Pb2CdS2Se (C2/m)

This crystal was built from Pb2CdS2Se (Imm2; itself made from PbS by substitution) by rearranging the S and Se atoms into a pattern of space group C2/m.

Method
We optimised the atoms and lattice with plane-wave HSE06 in our DFT code, keeping the symmetry. We then ran r2SCAN+SOC (our DFT code) on the result. For comparison we relaxed it with r2SCAN (our DFT code) and the machine-learned potential PET-MAD-S 1.6.

Computing times, on virtual CPUs of a shared AMD EPYC server
Method | k-points | One run
HSE06 (our DFT code) | 5×5×4 | 1.9 min on 6 CPUs
HSE06 (VASP) | 2×2×2 | not given
r2SCAN (our DFT code) | 5×5×4 | 2.5 min on 1 CPU
r2SCAN+SOC (our DFT code) | 5×5×4 | 1.7 min on 4 CPUs
RS-DDH (our DFT code) | 3×3×2 | 59 s on 2 CPUs
PET-MAD-S 1.6 | n/a | under 1 s on 1 CPU
One run is the wall time to compute the 12-atom cell from scratch, at fixed geometry with those k-points, plus any analysis of its bands, orbitals and charges, which differs between methods. One run of RS-DDH (our DFT code) leaves out the run for its permittivity. Semilocal runs correct the energies, forces and stresses of HSE06 (VASP) for a coarse k-mesh, and a single run's time leaves them out.

The formation energy's elemental references include the S8 molecule.

Structure
Monoclinic, C2/m (No. 12), with a = 7.264 Å, b = 12.447 Å, c = 7.261 Å, β = 111.3°
S 4g (0, 0.3519, 0), 2a (0, 0, 0), 2d (0, 1/2, 1/2)
Se 4h (0, 0.1496, 1/2)
Cd 4i (0.741, 0, 0.240)
Pb 8j (0.253, 0.1627, 0.246)

Cd has 4 S at 2.70 to 3.00 and 2 Se at 2.83 Å; Pb has 4 S at 2.88 to 3.12 and 2 Se at 3.05 to 3.11 Å.

Properties
Property | HSE06 | r2SCAN | r2SCAN+SOC | PET-MAD-S 1.6
Band gap (eV) | 1.01 | 0.77 | 0.60 | n/a
Formation energy (eV/atom) | −0.582 | −0.677 | n/a | −0.688
Volume per atom (Å³) | 25.48 | 25.52 | n/a | 25.48
Bulk modulus (GPa) | n/a | n/a | n/a | 57
Harmonic-mean hole mass (m_e) | n/a | 0.25 | 0.23 | n/a

In HSE06 the gap is indirect; the conduction edge is mainly Cd s and Pb p. Local-orbital LDA in the program CP2K disagrees on the band gap, giving 0.23 eV. PBEsol in our DFT code disagrees on the band gap, giving 0.28 eV.

Stability
At 0 K, PBEsol in our DFT code finds it unstable, with imaginary vibration at the zone centre (down to 54i cm⁻¹).